Relaxed structures: Ag3In2Sn2

Films of Ag3In2Sn2 were cut with (001) or (110) faces. Each has the bulk's composition, and bare surfaces. Indices refer to the conventional cell of the ordered crystal (C2/m). The in-plane lattice was held at the bulk's, and all atoms relaxed.

Ag3In2Sn2 (C2/m), relaxed in r2SCAN:
{"group": "C2/m", "cell": {"a": 13.74, "b": 4.813, "c": 5.211, "beta": 109.54}, "sites": [["Ag", "2a", 0, 0, 0], ["Ag", "4i", 0.2347, 0.5, 0.6417], ["In", "4i", 0.1141, 0, 0.6255], ["Sn", "4i", 0.1255, 0.5, 0.0399]]}

Ag3In2Sn2 (C2/m), relaxed in PBEsol:
{"group": "C2/m", "cell": {"a": 13.666, "b": 4.805, "c": 5.105, "beta": 110.7}, "sites": [["Ag", "2a", 0, 0, 0], ["Ag", "4i", 0.2387, 0.5, 0.6531], ["In", "4i", 0.1155, 0, 0.6248], ["Sn", "4i", 0.1253, 0.5, 0.0416]]}

The (001) surface of Ag3In2Sn2 (C2/m), 9.6 Å film, relaxed in r2SCAN:
14
Lattice="4.8135 0 0 -2.4067 6.8691 0 0 0 21.3633" pbc="T T F"
In 0 0.055 6.814
Sn 0 3.03 7.076
Ag 2.407 1.584 7.936
Ag 2.407 4.343 7.939
Sn 0 5.845 8.806
Ag 0 1.496 9.687
In 2.407 2.707 10.619
In 2.407 5.596 10.744
Ag 0 6.807 11.676
Sn 0 2.458 12.557
Ag 2.407 3.96 13.425
Ag 2.407 6.719 13.427
Sn 0 5.273 14.287
In 2.407 1.379 14.55

The (001) surface of Ag3In2Sn2 (C2/m), 9.6 Å film, relaxed in PBEsol:
14
Lattice="4.8046 0 0 -2.4023 6.8327 0 0 0 21.3633" pbc="T T F"
In 0 0.019 6.88
Sn 0 2.997 7.188
Ag 2.402 1.55 7.922
Ag 2.402 4.302 8.033
Sn 0 5.812 8.858
Ag 0 1.421 9.72
In 2.402 2.686 10.559
In 2.402 5.573 10.804
Ag 2.402 0.005 11.643
Sn 0 2.447 12.505
Ag 2.402 3.957 13.33
Ag 2.402 6.709 13.442
Sn 0 5.262 14.176
In 2.402 1.407 14.484

The (110) surface of Ag3In2Sn2 (C2/m), 9.0 Å film, relaxed in r2SCAN:
14
Lattice="5.2115 0.0619 0 -2.3784 6.8791 0 0 0 20.8665" pbc="T T F"
Sn -2 6.377 6.819
Ag 0.581 4.929 7.369
In 3.16 3.549 7.454
Ag 0.493 2.157 7.898
In 2.993 0.676 8.406
Ag 2.375 5.311 9.657
Sn -0.285 4.066 10.195
Sn 0.347 1.062 10.672
Ag 0.519 6.758 11.21
In 2.28 4.514 12.46
Ag -0.431 2.97 12.969
In 2.112 1.641 13.413
Ag 4.692 0.261 13.498
Sn -0.316 5.63 14.048

The (110) surface of Ag3In2Sn2 (C2/m), 9.0 Å film, relaxed in PBEsol:
14
Lattice="5.1053 -0.0012 0 -2.4126 6.8291 0 0 0 20.8665" pbc="T T F"
Sn -2.056 6.411 6.887
Ag 0.451 4.942 7.348
In 2.98 3.489 7.363
Ag 0.397 2.21 7.942
In 2.895 0.683 8.521
Ag 2.239 5.245 9.595
Sn -0.374 4.049 10.187
Sn 0.373 1.019 10.68
Ag 0.452 6.651 11.271
In 2.209 4.385 12.345
Ag -0.398 2.859 12.924
Ag 4.653 0.126 13.518
In 2.124 1.578 13.504
Sn -0.358 5.487 13.98
